Relaxed structures: NaAgN2O4

Films of NaAgN2O4 with (100) faces were cut to different thicknesses. Each has the bulk's composition, and bare surfaces. The in-plane lattice was held at the bulk's, and all atoms relaxed.

NaAgN2O4 (Fdd2), relaxed in PBEsol (VASP):
{"group": "Fdd2", "cell": {"a": 7.693, "b": 11.076, "c": 10.492}, "sites": [["Ag", "8a", 0, 0, 0.505], ["N", "8a", 0, 0, 0.2374], ["N", "8a", 0, 0, 0.707], ["Na", "8a", 0, 0, 0.9898], ["O", "16b", 0.0296, 0.4055, 0.2704], ["O", "16b", 0.0507, 0.0886, 0.3035]]}

The (100) surface of NaAgN2O4 (Fdd2), 3.8 Å film, relaxed in PBEsol (VASP):
16
Lattice="7.6282 -0.0002 0 -0.4128 7.617 0 0 0 15.7027" pbc="T T F"
O 2.285 0.947 6.416
O 4.5 6.249 6.715
N 1.856 2.061 6.764
N 5.709 6.018 6.975
O 6.021 4.803 7.126
Na 3.744 3.849 7.159
O 0.666 2.051 7.26
Ag 7.472 0.018 7.356
Ag 3.658 0.018 8.347
O 4.481 2.051 8.443
Na -0.07 3.849 8.543
O 2.207 4.803 8.576
N 1.894 6.018 8.728
N 5.67 2.061 8.939
O 0.686 6.249 8.988
O 6.099 0.947 9.287

The (100) surface of NaAgN2O4 (Fdd2), 5.8 Å film, relaxed in PBEsol (VASP) (doubtful: the cells may differ in a second way, such as a distortion that only some of them made, so their differences needn't come from the stated change):
24
Lattice="7.6282 -0.0002 0 -0.4128 7.617 0 0 0 17.626" pbc="T T F"
O 1.838 1.036 5.996
O 4.635 6.273 6.635
Ag -0.281 7.428 6.584
N 1.757 2.093 6.691
N 5.846 5.978 6.764
O 6.127 4.773 7.005
Na 3.79 3.925 7.095
O 0.779 2.129 7.476
O 4.538 2.034 8.226
O 2.163 4.85 8.454
N 5.652 1.94 8.813
Na -0.16 3.857 8.813
N 1.893 6.024 8.813
Ag 3.331 7.542 8.813
O 0.705 6.231 9.172
O 5.806 0.833 9.4
O 5.691 4.702 10.15
Na 0.107 0.189 10.531
O 0.827 2.568 10.621
N 2.046 2.352 10.862
N 5.602 5.676 10.935
O 2.405 1.159 10.991
Ag 3.411 3.93 11.042
O 4.542 5.699 11.63

The (100) surface of NaAgN2O4 (Fdd2), 7.7 Å film, relaxed in PBEsol (VASP):
32
Lattice="7.6282 -0.0002 0 -0.4128 7.617 0 0 0 19.5493" pbc="T T F"
O 1.985 0.905 6.485
O 4.551 6.268 6.519
N 1.764 2.137 6.749
N 5.749 6.017 6.818
Ag -0.359 7.489 6.872
O 0.583 2.39 7.069
Na 3.769 3.877 7.161
O 6.01 4.835 7.165
O 4.608 1.984 8.202
Ag 3.266 7.603 8.195
O 2.186 4.833 8.54
N 1.914 6.051 8.697
N 5.76 1.894 8.752
Na -0.145 3.888 8.802
O 0.724 6.318 9.018
O 6.059 0.736 9.113
O 5.852 4.544 10.436
O 0.93 2.51 10.531
Na 0.062 0.08 10.747
N 5.554 5.703 10.797
N 2.12 2.243 10.852
O 2.393 1.024 11.009
O 4.402 5.793 11.347
Ag 3.473 3.794 11.354
Na 3.975 0.068 12.388
O 6.216 1.027 12.384
O 0.377 6.198 12.481
N 5.955 2.209 12.731
Ag -0.153 3.68 12.677
N 1.558 5.945 12.8
O 4.758 2.459 13.03
O 1.778 4.713 13.064

The (100) surface of NaAgN2O4 (Fdd2), 9.6 Å film, relaxed in PBEsol (VASP):
40
Lattice="7.6282 -0.0002 0 -0.4128 7.617 0 0 0 21.4726" pbc="T T F"
O 1.955 0.911 6.541
O 4.534 6.27 6.496
N 1.76 2.168 6.722
N 5.741 6.021 6.762
Ag -0.371 7.494 6.867
O 0.577 2.479 6.951
O 6.022 4.828 7.044
Na 3.772 3.883 7.11
Ag 3.691 0.004 8.144
O 4.61 2.015 8.23
O 2.235 4.843 8.568
N 5.785 1.893 8.728
N 1.942 6.065 8.698
Na -0.16 3.913 8.764
O 6.09 0.716 9.013
O 0.744 6.315 9
O 5.6 4.661 10.126
O 0.94 2.372 10.244
Na 0.057 0.06 10.736
N 2.083 2.198 10.736
Ag 3.532 3.729 10.736
N 5.452 5.756 10.736
O 2.318 1.067 11.229
O 4.351 5.844 11.346
O 6.265 1.084 12.473
O 0.385 6.12 12.46
Na 3.916 0.052 12.708
N 1.577 5.878 12.745
N 5.951 2.268 12.774
O 4.715 2.494 12.905
O 1.763 4.712 13.243
Ag -0.196 3.685 13.329
Na 3.673 3.976 14.363
O 4.495 6.275 14.428
O 2.444 0.711 14.521
Ag 7.503 0.035 14.605
N 5.701 6.058 14.711
N 2.07 1.874 14.75
O 0.804 2.001 14.932
O 6.016 4.866 14.977
